Relaxed structures: Si3GeTa2

In Si3GeTa2, every Ta atom was replaced by Ga or Pd. Each began in the structure of Si3GeTa2, and the atoms and the lattice relaxed within its symmetry.

Si3GeGa2 (F222), unstable to distortion according to a learned potential, relaxed in PBE:
{"group": "F222", "cell": {"a": 2.786, "b": 6.85, "c": 21.74}, "sites": [["Ga", "8g", 0, 0, 0.1594], ["Ge", "4d", 0.25, 0.25, 0.75], ["Si", "4b", 0, 0, 0.5], ["Si", "8h", 0.25, 0.25, 0.075]]}

Si3GePd2 (F222), unstable to distortion according to a learned potential, relaxed in PBE:
{"group": "F222", "cell": {"a": 2.876, "b": 5.54, "c": 23.649}, "sites": [["Ge", "4d", 0.25, 0.25, 0.75], ["Pd", "8g", 0, 0, 0.1577], ["Si", "4b", 0, 0, 0.5], ["Si", "8h", 0.25, 0.25, 0.0802]]}

Si3GeGa2 (F222), held on the lattice of Si3GeTa2, relaxed in r2SCAN:
{"group": "F222", "cell": {"a": 3.112, "b": 4.936, "c": 25.463}, "sites": [["Ga", "8g", 0, 0, 0.1595], ["Ge", "4d", 0.25, 0.25, 0.75], ["Si", "4b", 0, 0, 0.5], ["Si", "8h", 0.25, 0.25, 0.0758]]}

Si3GeGa2 (F222), held on the lattice of Si3GeTa2, relaxed in PBE:
{"group": "F222", "cell": {"a": 3.081, "b": 5.017, "c": 25.66}, "sites": [["Ga", "8g", 0, 0, 0.1597], ["Ge", "4d", 0.25, 0.25, 0.75], ["Si", "4b", 0, 0, 0.5], ["Si", "8h", 0.25, 0.25, 0.0758]]}
